Relaxed structures: TiWO5

In TiWO5, every Ti atom was replaced by V or Hf. Each began in the structure of TiWO5, and the atoms and the lattice relaxed within its symmetry.

VWO5 (Pmn21), spin-polarized, relaxed in PBEsol:
{"group": "Pmn2_1", "cell": {"a": 3.789, "b": 3.838, "c": 12.122}, "sites": [["O", "2a", 0, 0.0053, 0.3162], ["O", "2a", 0, 0.0134, 0.6805], ["O", "2a", 0, 0.4788, 0.1513], ["O", "2a", 0, 0.4974, 0.8492], ["O", "2a", 0, 0.9871, 0.0014], ["V", "2a", 0, 0.9178, 0.8507], ["W", "2a", 0, 0.948, 0.1507]]}

HfWO5 (Pmn21), unstable to distortion according to a learned potential, relaxed in PBEsol:
{"group": "Pmn2_1", "cell": {"a": 3.824, "b": 3.912, "c": 13.252}, "sites": [["Hf", "2a", 0, 0.9943, 0.8526], ["O", "2a", 0, 0.0221, 0.6704], ["O", "2a", 0, 0.4754, 0.1501], ["O", "2a", 0, 0.4945, 0.872], ["O", "2a", 0, 0.9843, 0.0129], ["O", "2a", 0, 0.9978, 0.2962], ["W", "2a", 0, 0.9265, 0.1458]]}

HfWO5 (Pmn21), held on the lattice of TiWO5, relaxed in PBEsol:
{"group": "Pmn2_1", "cell": {"a": 3.779, "b": 3.865, "c": 12.526}, "sites": [["Hf", "2a", 0, 0.9966, 0.8595], ["O", "2a", 0, 0.0419, 0.6692], ["O", "2a", 0, 0.4457, 0.1548], ["O", "2a", 0, 0.4998, 0.84], ["O", "2a", 0, 0.9797, 0.015], ["O", "2a", 0, 0.9903, 0.3062], ["W", "2a", 0, 0.8965, 0.1553]]}
